Relaxed structures: Mo2Se3Te

In Mo2Se3Te, a fraction x of the Te atoms was replaced by S. Every composition used one cell of 12 atoms with 2 of these sites, and the atoms and the lattice relaxed.

Mo2Se3Te (P-1), relaxed in r2SCAN+D3(BJ):
{"group": "P-1", "cell": {"a": 6.627, "b": 6.937, "c": 7.403, "alpha": 78.03, "beta": 63.82, "gamma": 61.51}, "sites": [["Mo", "2i", 0.0256, 0.6817, 0.5144], ["Mo", "2i", 0.4723, 0.3125, 0.4892], ["Se", "2i", 0.1979, 0.5852, 0.7754], ["Se", "2i", 0.2356, 0.0732, 0.704], ["Se", "2i", 0.3054, 0.416, 0.2222], ["Te", "2i", 0.2755, 0.9284, 0.2616]]}

Mo2Se3Te (P-1), relaxed in rVV10:
{"group": "P-1", "cell": {"a": 6.744, "b": 7.066, "c": 7.412, "alpha": 77.85, "beta": 63.37, "gamma": 61.53}, "sites": [["Mo", "2i", 0.0257, 0.6812, 0.5144], ["Mo", "2i", 0.4721, 0.3127, 0.4894], ["Se", "2i", 0.195, 0.5859, 0.7807], ["Se", "2i", 0.2337, 0.0733, 0.7078], ["Se", "2i", 0.3083, 0.4155, 0.217], ["Te", "2i", 0.2774, 0.9284, 0.2573]]}

Mo2Se3Te (P-1), relaxed in HSE06+D3(BJ):
{"group": "P-1", "cell": {"a": 6.504, "b": 6.849, "c": 7.023, "alpha": 77.79, "beta": 62.76, "gamma": 61.67}, "sites": [["Mo", "2i", 0.0257, 0.682, 0.514], ["Mo", "2i", 0.4723, 0.3119, 0.4907], ["Se", "2i", 0.1887, 0.5883, 0.7905], ["Se", "2i", 0.2301, 0.0714, 0.7154], ["Se", "2i", 0.3142, 0.414, 0.2082], ["Te", "2i", 0.2801, 0.9306, 0.2494]]}

Mo4Se6TeS (P1), relaxed in rVV10:
12
Lattice="0.0016 -6.6743 0.0106 6.0681 -3.3386 0.0196 -0.08 3.3268 6.6146" pbc="T T T"
Se 2.361 -6.686 1.344
Te 2.351 -3.321 1.571
Se 5.466 -4.996 1.736
Se 5.471 -8.352 1.768
Se 4.339 -6.691 4.63
Se 4.364 -3.348 4.615
Se 1.381 1.644 5.09
S 1.374 -1.67 5.285
Mo 3.744 -5.007 6.417
Mo 3.711 -1.691 6.42
Mo -0.019 -3.332 6.546
Mo -0.053 -0.024 6.564

Mo4Se6TeS (P1), relaxed in HSE06+D3(BJ):
12
Lattice="0.0015 -6.4412 0.009 5.8923 -3.2219 0.021 -0.0741 3.2116 6.2538" pbc="T T T"
Se 2.273 -6.453 1.319
Te 2.259 -3.204 1.533
Se 5.322 -8.061 1.726
Se 5.319 -4.821 1.703
Se 4.211 -6.456 4.324
Se 4.243 -3.228 4.316
Se 1.361 1.588 4.763
S 1.354 -1.61 4.938
Mo 3.635 -4.831 6.072
Mo 3.606 -1.63 6.079
Mo -0.017 -3.219 6.183
Mo -0.047 -0.02 6.203

Mo2Se3S (P-1), relaxed in r2SCAN+D3(BJ):
{"group": "P-1", "cell": {"a": 6.517, "b": 6.681, "c": 7.334, "alpha": 79.68, "beta": 63.69, "gamma": 60.83}, "sites": [["Mo", "2i", 0.0232, 0.6981, 0.5095], ["Mo", "2i", 0.4792, 0.3062, 0.4891], ["S", "2i", 0.2665, 0.9113, 0.3076], ["Se", "2i", 0.1824, 0.6015, 0.7832], ["Se", "2i", 0.2229, 0.0887, 0.7182], ["Se", "2i", 0.3159, 0.3973, 0.2194]]}

Mo2Se3S (P-1), relaxed in rVV10:
{"group": "P-1", "cell": {"a": 6.618, "b": 6.793, "c": 7.357, "alpha": 79.82, "beta": 63.31, "gamma": 60.88}, "sites": [["Mo", "2i", 0.0232, 0.6986, 0.5092], ["Mo", "2i", 0.4793, 0.3061, 0.4893], ["S", "2i", 0.2688, 0.9097, 0.3052], ["Se", "2i", 0.1785, 0.6039, 0.7883], ["Se", "2i", 0.2199, 0.0904, 0.7226], ["Se", "2i", 0.3198, 0.3947, 0.2145]]}

Mo2Se3S (P-1), relaxed in HSE06+D3(BJ):
{"group": "P-1", "cell": {"a": 6.389, "b": 6.588, "c": 7.008, "alpha": 78.95, "beta": 62.94, "gamma": 61.01}, "sites": [["Mo", "2i", 0.0236, 0.6976, 0.5086], ["Mo", "2i", 0.4782, 0.3065, 0.4896], ["S", "2i", 0.2691, 0.9165, 0.2971], ["Se", "2i", 0.1771, 0.5999, 0.7952], ["Se", "2i", 0.2204, 0.0829, 0.7292], ["Se", "2i", 0.3219, 0.398, 0.2064]]}
